Relaxed structures: CaAu4Cd2

In CaAu4Cd2, one Au atom in 16 was replaced by Ni, Pd or Pt. All runs used one cell of 28 atoms, in which the atoms and the lattice relaxed.

CaAu4Cd2 (I4/mmm), relaxed in r2SCAN:
{"group": "I4/mmm", "cell": {"a": 7.152, "c": 5.558}, "sites": [["Au", "8h", 0.1969, 0.1969, 0.5], ["Ca", "2a", 0, 0, 0], ["Cd", "4d", 0, 0.5, 0.25]]}

CaAu4Cd2 (I4/mmm), relaxed in PBEsol:
{"group": "I4/mmm", "cell": {"a": 7.095, "c": 5.489}, "sites": [["Au", "8h", 0.1967, 0.1967, 0.5], ["Ca", "2a", 0, 0, 0], ["Cd", "4d", 0, 0.5, 0.25]]}

Ni substituting for Au in CaAu4Cd2 (I4/mmm), 1 in 16, relaxed in r2SCAN:
{"group": "Imm2", "cell": {"a": 9.995, "b": 11.073, "c": 10.147}, "sites": [["Au", "2a", 0, 0, 0.7058], ["Au", "2b", 0, 0.5, 0.297], ["Au", "2b", 0, 0.5, 0.6993], ["Au", "4c", 0.1786, 0, 0.493], ["Au", "4c", 0.1937, 0.5, 0.4984], ["Au", "4d", 0, 0.2381, 0.2022], ["Au", "4d", 0, 0.253, 0.8014], ["Au", "8e", 0.1947, 0.2502, 0.0003], ["Ca", "2a", 0, 0, 0.0085], ["Ca", "2b", 0, 0.5, 0.999], ["Ca", "4d", 0, 0.2497, 0.5009], ["Cd", "8e", 0.2445, 0.1231, 0.2516], ["Cd", "8e", 0.2499, 0.1254, 0.7471], ["Ni", "2a", 0, 0, 0.3023]]}

Ni substituting for Au in CaAu4Cd2 (I4/mmm), 1 in 16, relaxed in PBEsol:
{"group": "Imm2", "cell": {"a": 9.925, "b": 10.933, "c": 10.059}, "sites": [["Au", "2a", 0, 0, 0.7051], ["Au", "2b", 0, 0.5, 0.2988], ["Au", "2b", 0, 0.5, 0.6987], ["Au", "4c", 0.1794, 0, 0.4935], ["Au", "4c", 0.1942, 0.5, 0.4989], ["Au", "4d", 0, 0.2402, 0.2007], ["Au", "4d", 0, 0.2528, 0.802], ["Au", "8e", 0.195, 0.2502, 0], ["Ca", "2a", 0, 0, 0.0089], ["Ca", "2b", 0, 0.5, 0.9994], ["Ca", "4d", 0, 0.2496, 0.5005], ["Cd", "8e", 0.2444, 0.1233, 0.2516], ["Cd", "8e", 0.2499, 0.1253, 0.7473], ["Ni", "2a", 0, 0, 0.3027]]}

Pd substituting for Au in CaAu4Cd2 (I4/mmm), 1 in 16, relaxed in r2SCAN:
{"group": "Imm2", "cell": {"a": 10.057, "b": 11.102, "c": 10.133}, "sites": [["Au", "2a", 0, 0, 0.7006], ["Au", "2b", 0, 0.5, 0.3001], ["Au", "2b", 0, 0.5, 0.6974], ["Au", "4c", 0.1921, 0, 0.4982], ["Au", "4c", 0.1956, 0.5, 0.499], ["Au", "4d", 0, 0.248, 0.1995], ["Au", "4d", 0, 0.2529, 0.8022], ["Au", "8e", 0.1959, 0.2494, 0.0002], ["Ca", "2a", 0, 0, 0.0055], ["Ca", "2b", 0, 0.5, 0.999], ["Ca", "4d", 0, 0.2476, 0.5002], ["Cd", "8e", 0.2454, 0.1239, 0.2508], ["Cd", "8e", 0.2487, 0.1253, 0.749], ["Pd", "2a", 0, 0, 0.2994]]}

Pd substituting for Au in CaAu4Cd2 (I4/mmm), 1 in 16, relaxed in PBEsol:
{"group": "Imm2", "cell": {"a": 9.987, "b": 10.96, "c": 10.045}, "sites": [["Au", "2a", 0, 0, 0.7003], ["Au", "2b", 0, 0.5, 0.3015], ["Au", "2b", 0, 0.5, 0.6971], ["Au", "4c", 0.1921, 0, 0.4985], ["Au", "4c", 0.1956, 0.5, 0.4994], ["Au", "4d", 0, 0.2486, 0.1982], ["Au", "4d", 0, 0.2525, 0.8025], ["Au", "8e", 0.1959, 0.2495, 0.9999], ["Ca", "2a", 0, 0, 0.0057], ["Ca", "2b", 0, 0.5, 0.9995], ["Ca", "4d", 0, 0.2476, 0.4996], ["Cd", "8e", 0.2458, 0.1241, 0.2508], ["Cd", "8e", 0.249, 0.1252, 0.7491], ["Pd", "2a", 0, 0, 0.3004]]}

Pt substituting for Au in CaAu4Cd2 (I4/mmm), 1 in 16, relaxed in r2SCAN:
{"group": "Imm2", "cell": {"a": 10.06, "b": 11.102, "c": 10.129}, "sites": [["Au", "2a", 0, 0, 0.705], ["Au", "2b", 0, 0.5, 0.3003], ["Au", "2b", 0, 0.5, 0.6987], ["Au", "4c", 0.192, 0, 0.5001], ["Au", "4c", 0.1949, 0.5, 0.4993], ["Au", "4d", 0, 0.2503, 0.1983], ["Au", "4d", 0, 0.2533, 0.8004], ["Au", "8e", 0.1959, 0.2496, 0.999], ["Ca", "2a", 0, 0, 0.0103], ["Ca", "2b", 0, 0.5, 0.0004], ["Ca", "4d", 0, 0.2448, 0.4981], ["Cd", "8e", 0.2449, 0.124, 0.2499], ["Cd", "8e", 0.249, 0.1253, 0.749], ["Pt", "2a", 0, 0, 0.3014]]}

Pt substituting for Au in CaAu4Cd2 (I4/mmm), 1 in 16, relaxed in PBEsol:
{"group": "Imm2", "cell": {"a": 9.99, "b": 10.957, "c": 10.048}, "sites": [["Au", "2a", 0, 0, 0.7035], ["Au", "2b", 0, 0.5, 0.3011], ["Au", "2b", 0, 0.5, 0.6977], ["Au", "4c", 0.1918, 0, 0.4999], ["Au", "4c", 0.1948, 0.5, 0.4993], ["Au", "4d", 0, 0.2499, 0.1978], ["Au", "4d", 0, 0.2527, 0.8016], ["Au", "8e", 0.1958, 0.2497, 0.9992], ["Ca", "2a", 0, 0, 0.0094], ["Ca", "2b", 0, 0.5, 0.0004], ["Ca", "4d", 0, 0.2456, 0.4983], ["Cd", "8e", 0.2457, 0.1241, 0.25], ["Cd", "8e", 0.2491, 0.1252, 0.749], ["Pt", "2a", 0, 0, 0.3016]]}
